Relaxed structures: AgH4WNS4

In AgH4WNS4, one N atom in 4 was replaced by Ge or As. All runs used one cell of 44 atoms, in which the atoms and the lattice relaxed.

AgH4WNS4 (I-4), relaxed in r2SCAN+D3(BJ) (VASP):
{"group": "I-4", "cell": {"a": 7.886, "c": 5.829}, "sites": [["Ag", "2a", 0, 0, 0], ["H", "8g", 0.044, 0.4018, 0.3496], ["N", "2c", 0, 0.5, 0.25], ["S", "8g", 0.1221, 0.7987, 0.7065], ["W", "2b", 0, 0, 0.5]]}

Ge substituting for N in AgH4WNS4 (I-4), 1 in 4, relaxed in r2SCAN+D3(BJ) (VASP):
{"group": "I-4", "cell": {"a": 11.359, "c": 11.663}, "sites": [["Ag", "8g", 0.2431, 0.2524, 0.8695], ["Ge", "2b", 0, 0, 0.5], ["H", "8g", 0.0266, 0.4302, 0.7001], ["H", "8g", 0.0283, 0.9308, 0.9503], ["H", "8g", 0.0294, 0.4315, 0.1999], ["H", "8g", 0.0466, 0.0988, 0.4253], ["N", "2a", 0, 0, 0], ["N", "2c", 0, 0.5, 0.25], ["N", "2d", 0, 0.5, 0.75], ["S", "8g", 0.0899, 0.2113, 0.2295], ["S", "8g", 0.0923, 0.7184, 0.9846], ["S", "8g", 0.0941, 0.6929, 0.4829], ["S", "8g", 0.0949, 0.2076, 0.7173], ["W", "8g", 0.2429, 0.2508, 0.1196]]}

Ge substituting for N in AgH4WNS4 (I-4), 1 in 4, relaxed in rev-vdW-DF2 (VASP):
{"group": "I-4", "cell": {"a": 11.392, "c": 11.634}, "sites": [["Ag", "8g", 0.2422, 0.2504, 0.8688], ["Ge", "2b", 0, 0, 0.5], ["H", "8g", 0.0268, 0.4297, 0.6995], ["H", "8g", 0.0292, 0.9306, 0.9497], ["H", "8g", 0.0311, 0.4316, 0.1994], ["H", "8g", 0.0439, 0.1011, 0.4246], ["N", "2a", 0, 0, 0], ["N", "2c", 0, 0.5, 0.25], ["N", "2d", 0, 0.5, 0.75], ["S", "8g", 0.0896, 0.2109, 0.2296], ["S", "8g", 0.0907, 0.7173, 0.9851], ["S", "8g", 0.0935, 0.2063, 0.716], ["S", "8g", 0.0939, 0.693, 0.4844], ["W", "8g", 0.2433, 0.2504, 0.1188]]}

As substituting for N in AgH4WNS4 (I-4), 1 in 4, relaxed in r2SCAN+D3(BJ) (VASP):
{"group": "I-4", "cell": {"a": 11.293, "c": 11.619}, "sites": [["Ag", "8g", 0.2379, 0.2449, 0.873], ["As", "2b", 0, 0, 0.5], ["H", "8g", 0.0263, 0.9293, 0.9503], ["H", "8g", 0.0263, 0.4297, 0.6999], ["H", "8g", 0.0305, 0.4315, 0.1998], ["H", "8g", 0.039, 0.1003, 0.4261], ["N", "2a", 0, 0, 0], ["N", "2c", 0, 0.5, 0.25], ["N", "2d", 0, 0.5, 0.75], ["S", "8g", 0.089, 0.7192, 0.9778], ["S", "8g", 0.0906, 0.2054, 0.7166], ["S", "8g", 0.0909, 0.2125, 0.2364], ["S", "8g", 0.094, 0.6938, 0.4815], ["W", "8g", 0.2436, 0.2508, 0.1234]]}

As substituting for N in AgH4WNS4 (I-4), 1 in 4, relaxed in rev-vdW-DF2 (VASP):
{"group": "I-4", "cell": {"a": 11.314, "c": 11.593}, "sites": [["Ag", "8g", 0.2388, 0.2445, 0.8729], ["As", "2b", 0, 0, 0.5], ["H", "8g", 0.0269, 0.9288, 0.9498], ["H", "8g", 0.0271, 0.4293, 0.6993], ["H", "8g", 0.0318, 0.4314, 0.1992], ["H", "8g", 0.0375, 0.1025, 0.4249], ["N", "2a", 0, 0, 0], ["N", "2c", 0, 0.5, 0.25], ["N", "2d", 0, 0.5, 0.75], ["S", "8g", 0.0879, 0.7177, 0.9781], ["S", "8g", 0.0897, 0.2114, 0.2363], ["S", "8g", 0.0898, 0.2045, 0.7169], ["S", "8g", 0.0933, 0.6935, 0.482], ["W", "8g", 0.2437, 0.2506, 0.1233]]}
